Relaxed structures: HfIn2

In HfIn2, one In atom in 16 was replaced by Ge, Sn or Hg. All runs used one cell of 24 atoms, in which the atoms and the lattice relaxed.

HfIn2 (P4/mmm), relaxed in HSE06:
{"group": "P4/mmm", "cell": {"a": 3.129, "c": 7.27}, "sites": [["Hf", "1a", 0, 0, 0], ["In", "2h", 0.5, 0.5, 0.3027]]}

Ge substituting for In in HfIn2 (P4/mmm), 1 in 16, relaxed in r2SCAN:
{"group": "I4mm", "cell": {"a": 8.798, "c": 14.413}, "sites": [["Ge", "2a", 0, 0, 0.1371], ["Hf", "8d", 0, 0.2479, 0.0024], ["Hf", "8d", 0, 0.2494, 0.5], ["In", "2a", 0, 0, 0.3373], ["In", "2a", 0, 0, 0.6503], ["In", "2a", 0, 0, 0.8481], ["In", "4b", 0, 0.5, 0.1528], ["In", "4b", 0, 0.5, 0.3506], ["In", "8c", 0.2493, 0.2493, 0.1532], ["In", "8c", 0.2494, 0.2494, 0.8496]]}

Ge substituting for In in HfIn2 (P4/mmm), 1 in 16, relaxed in PBEsol:
{"group": "I4mm", "cell": {"a": 8.676, "c": 14.395}, "sites": [["Ge", "2a", 0, 0, 0.1385], ["Hf", "8d", 0, 0.2481, 0.0022], ["Hf", "8d", 0, 0.2495, 0.5001], ["In", "2a", 0, 0, 0.337], ["In", "2a", 0, 0, 0.6509], ["In", "2a", 0, 0, 0.8477], ["In", "4b", 0, 0.5, 0.1532], ["In", "4b", 0, 0.5, 0.3499], ["In", "8c", 0.2485, 0.2485, 0.1535], ["In", "8c", 0.2496, 0.2496, 0.8491]]}

Ge substituting for In in HfIn2 (P4/mmm), 1 in 16, relaxed in HSE06:
{"group": "I4mm", "cell": {"a": 8.834, "c": 14.417}, "sites": [["Ge", "2a", 0, 0, 0.1367], ["Hf", "8d", 0, 0.2479, 0.0024], ["Hf", "8d", 0, 0.2493, 0.5], ["In", "2a", 0, 0, 0.3369], ["In", "2a", 0, 0, 0.6503], ["In", "2a", 0, 0, 0.8481], ["In", "4b", 0, 0.5, 0.1528], ["In", "4b", 0, 0.5, 0.3506], ["In", "8c", 0.2492, 0.2492, 0.1533], ["In", "8c", 0.2493, 0.2493, 0.8497]]}

Sn substituting for In in HfIn2 (P4/mmm), 1 in 16, relaxed in r2SCAN:
{"group": "I4mm", "cell": {"a": 8.836, "c": 14.478}, "sites": [["Hf", "8d", 0, 0.2499, 0.0005], ["Hf", "8d", 0, 0.2503, 0.4997], ["In", "2a", 0, 0, 0.3479], ["In", "2a", 0, 0, 0.6503], ["In", "2a", 0, 0, 0.8486], ["In", "4b", 0, 0.5, 0.1517], ["In", "4b", 0, 0.5, 0.3491], ["In", "8c", 0.248, 0.248, 0.6519], ["In", "8c", 0.2495, 0.2495, 0.8488], ["Sn", "2a", 0, 0, 0.1481]]}

Sn substituting for In in HfIn2 (P4/mmm), 1 in 16, relaxed in PBEsol:
{"group": "I4mm", "cell": {"a": 8.71, "c": 14.465}, "sites": [["Hf", "8d", 0, 0.2497, 0.0005], ["Hf", "8d", 0, 0.2505, 0.4997], ["In", "2a", 0, 0, 0.3481], ["In", "2a", 0, 0, 0.6507], ["In", "2a", 0, 0, 0.8479], ["In", "4b", 0, 0.5, 0.1521], ["In", "4b", 0, 0.5, 0.3485], ["In", "8c", 0.248, 0.248, 0.6522], ["In", "8c", 0.2497, 0.2497, 0.8482], ["Sn", "2a", 0, 0, 0.1495]]}

Sn substituting for In in HfIn2 (P4/mmm), 1 in 16, relaxed in HSE06:
{"group": "I4mm", "cell": {"a": 8.874, "c": 14.476}, "sites": [["Hf", "8d", 0, 0.2498, 0.0005], ["Hf", "8d", 0, 0.2503, 0.4998], ["In", "2a", 0, 0, 0.3477], ["In", "2a", 0, 0, 0.6502], ["In", "2a", 0, 0, 0.8485], ["In", "4b", 0, 0.5, 0.1516], ["In", "4b", 0, 0.5, 0.3492], ["In", "8c", 0.2482, 0.2482, 0.6519], ["In", "8c", 0.2496, 0.2496, 0.8489], ["Sn", "2a", 0, 0, 0.1478]]}

Hg substituting for In in HfIn2 (P4/mmm), 1 in 16, relaxed in r2SCAN:
{"group": "I4mm", "cell": {"a": 8.768, "c": 14.593}, "sites": [["Hf", "8d", 0, 0.2495, 0.5001], ["Hf", "8d", 0, 0.251, 0.9998], ["Hg", "2a", 0, 0, 0.1456], ["In", "2a", 0, 0, 0.3463], ["In", "2a", 0, 0, 0.6521], ["In", "2a", 0, 0, 0.8487], ["In", "4b", 0, 0.5, 0.1516], ["In", "4b", 0, 0.5, 0.3489], ["In", "8c", 0.2492, 0.2492, 0.1525], ["In", "8c", 0.25, 0.25, 0.8491]]}

Hg substituting for In in HfIn2 (P4/mmm), 1 in 16, relaxed in PBEsol:
{"group": "I4mm", "cell": {"a": 8.658, "c": 14.546}, "sites": [["Hf", "8d", 0, 0.2494, 0.5004], ["Hf", "8d", 0, 0.251, 0.9996], ["Hg", "2a", 0, 0, 0.1458], ["In", "2a", 0, 0, 0.3454], ["In", "2a", 0, 0, 0.6527], ["In", "2a", 0, 0, 0.8485], ["In", "4b", 0, 0.5, 0.152], ["In", "4b", 0, 0.5, 0.3484], ["In", "8c", 0.2483, 0.2483, 0.1529], ["In", "8c", 0.2499, 0.2499, 0.8488]]}

Hg substituting for In in HfIn2 (P4/mmm), 1 in 16, relaxed in HSE06:
{"group": "I4mm", "cell": {"a": 8.804, "c": 14.606}, "sites": [["Hf", "8d", 0, 0.2495, 0.5001], ["Hf", "8d", 0, 0.2511, 0.9997], ["Hg", "2a", 0, 0, 0.1454], ["In", "2a", 0, 0, 0.3468], ["In", "2a", 0, 0, 0.6524], ["In", "2a", 0, 0, 0.8485], ["In", "4b", 0, 0.5, 0.1515], ["In", "4b", 0, 0.5, 0.3489], ["In", "8c", 0.2492, 0.2492, 0.1525], ["In", "8c", 0.2499, 0.2499, 0.8492]]}
